Relaxed structures: SrCu4Ga4

Films of SrCu4Ga4 were cut with (100) or (101) faces. Each has the bulk's composition, and bare surfaces. Indices refer to the conventional cell of the ordered crystal (I4/m). The in-plane lattice was held at the bulk's, and all atoms relaxed.

SrCu4Ga4 (I4/m), relaxed in PBEsol:
{"group": "I4/m", "cell": {"a": 8.342, "c": 4.493}, "sites": [["Cu", "8h", 0.1754, 0.2985, 0.5], ["Ga", "8h", 0.1085, 0.6137, 0.5], ["Sr", "2a", 0, 0, 0]]}

The (100) surface of SrCu4Ga4 (I4/m), 8.3 Å film, relaxed in r2SCAN:
18
Lattice="8.384 0 0 0 4.5053 0 0 0 20.5306" pbc="T T F"
Cu 0.56 0 6.53
Cu 7.458 2.253 6.555
Ga 6.652 0 7.136
Ga 1.376 2.253 7.155
Sr 4.382 2.253 8.245
Ga 0.886 0 8.988
Ga 7.593 2.253 9.116
Cu 6.573 0 9.611
Cu 1.594 2.253 9.819
Cu 2.598 0 10.712
Cu 6.003 2.253 10.92
Ga 4.983 0 11.415
Ga 3.306 2.253 11.543
Sr 8.194 0 12.286
Ga 2.816 0 13.375
Ga 5.924 2.253 13.395
Cu 5.118 0 13.976
Cu 3.632 2.253 14

The (100) surface of SrCu4Ga4 (I4/m), 8.3 Å film, relaxed in PBEsol:
18
Lattice="8.3417 0 0 0 4.4928 0 0 0 20.5306" pbc="T T F"
Cu 0.544 0 6.542
Cu 7.414 2.246 6.576
Ga 6.595 0 7.149
Ga 1.384 2.246 7.159
Sr 4.359 2.246 8.289
Ga 0.879 0 8.988
Ga 7.555 2.246 9.115
Cu 6.534 0 9.613
Cu 1.585 2.246 9.827
Cu 2.586 0 10.703
Cu 5.979 2.246 10.917
Ga 4.958 0 11.416
Ga 3.292 2.246 11.543
Sr 8.153 0 12.242
Ga 2.787 0 13.372
Ga 5.917 2.246 13.381
Cu 5.099 0 13.955
Cu 3.627 2.246 13.989

The (101) surface of SrCu4Ga4 (I4/m), 7.9 Å film, relaxed in r2SCAN:
18
Lattice="6.3419 0.0031 0 -0.8032 6.2909 0 0 0 20.0587" pbc="T T F"
Ga 2.52 2.446 6.595
Cu 3.667 4.552 6.929
Ga 4.462 0.605 7.295
Cu 0.269 1.87 7.421
Sr 0.822 5.065 7.917
Ga 4.513 2.916 8.474
Cu 2.292 1.705 8.911
Cu 4.312 5.214 9.238
Ga 0.084 1.252 9.739
Ga 3.948 0.783 10.32
Cu 5.259 3.115 10.82
Cu 1.74 0.331 11.147
Ga 5.058 5.413 11.584
Sr 2.407 3.261 12.142
Cu 3.763 0.165 12.638
Ga 5.912 1.434 12.763
Cu -0.438 3.774 13.13
Ga 0.709 5.88 13.464

The (101) surface of SrCu4Ga4 (I4/m), 7.9 Å film, relaxed in PBEsol:
18
Lattice="6.3117 0.0015 0 -0.801 6.2607 0 0 0 20.0587" pbc="T T F"
Ga 2.47 2.447 6.572
Cu 3.63 4.529 6.934
Ga 4.404 0.606 7.303
Cu 0.243 1.853 7.421
Sr 0.835 5.001 8.025
Ga 4.484 2.914 8.486
Cu 2.279 1.694 8.89
Cu 4.283 5.207 9.231
Ga 0.088 1.232 9.735
Ga 3.924 0.792 10.324
Cu 5.241 3.08 10.828
Cu 1.734 0.331 11.169
Ga 5.04 5.373 11.572
Sr 2.377 3.284 12.033
Cu 3.769 0.172 12.638
Ga 5.921 1.421 12.756
Cu -0.419 3.757 13.124
Ga 0.741 5.838 13.487
